Relaxed structures: GeSb2Se4

The amount of As in a sheet of strained GeSb2Se4 was varied, by putting it in place of one Se atom (next to 3 Sb) in cells of 28 and 7 atoms. In each cell the atoms relaxed at a fixed lattice.

A sheet of GeSb2Se4, under +2.4% of biaxial strain in its plane, relaxed in rev-vdW-DF2 (VASP):
7
Lattice="4.0835 0 0 -2.0417 3.5364 0 0 0 23.4133" pbc="T T F"
Se 0 0 6.584
Sb 0 2.358 8.122
Se 2.042 1.179 10.006
Sb 0 0 11.866
Se 0 2.358 13.438
Ge 2.042 1.179 15.603
Se 0 0 16.85

As substituting for Se (next to 3 Sb) in a sheet of GeSb2Se4, under +2.4% of biaxial strain in its plane, 6.25% As, spin-polarized, relaxed in rev-vdW-DF2 (VASP):
28
Lattice="8.1669 0 0 -4.0835 7.0728 0 0 0 23.4133" pbc="T T F"
As 0 0 6.498
Se 4.083 0.015 6.579
Se 2.055 3.529 6.579
Se 6.112 3.529 6.579
Sb 0 2.293 8.042
Sb -2.098 5.926 8.042
Sb 2.098 5.926 8.042
Sb 4.083 2.358 8.17
Se 2.05 1.184 10.041
Se 6.117 1.184 10.041
Se 4.083 4.705 10.041
Se 0 4.715 10.149
Sb -2.033 3.542 11.833
Sb 2.033 3.542 11.833
Sb 0 7.062 11.833
Sb 0 0 11.942
Se 0 2.343 13.478
Se 4.083 2.358 13.479
Se -2.054 5.901 13.478
Se 2.054 5.901 13.478
Ge 2.048 1.183 15.587
Ge 6.119 1.183 15.587
Ge 0 4.715 15.612
Ge 4.083 4.708 15.587
Se 0 0 16.82
Se -2.031 3.543 16.845
Se 2.031 3.543 16.845
Se 0 7.061 16.845

As substituting for Se (next to 3 Sb) in a sheet of GeSb2Se4, under +2.4% of biaxial strain in its plane, 25% As, spin-polarized, relaxed in rev-vdW-DF2 (VASP):
7
Lattice="4.0835 0 0 -2.0417 3.5364 0 0 0 23.4133" pbc="T T F"
As 0 0 6.554
Sb 0 2.358 7.976
Se 2.042 1.179 10.228
Sb 0 0 11.89
Se 0 2.358 13.566
Ge 2.042 1.179 15.493
Se 0 0 16.763
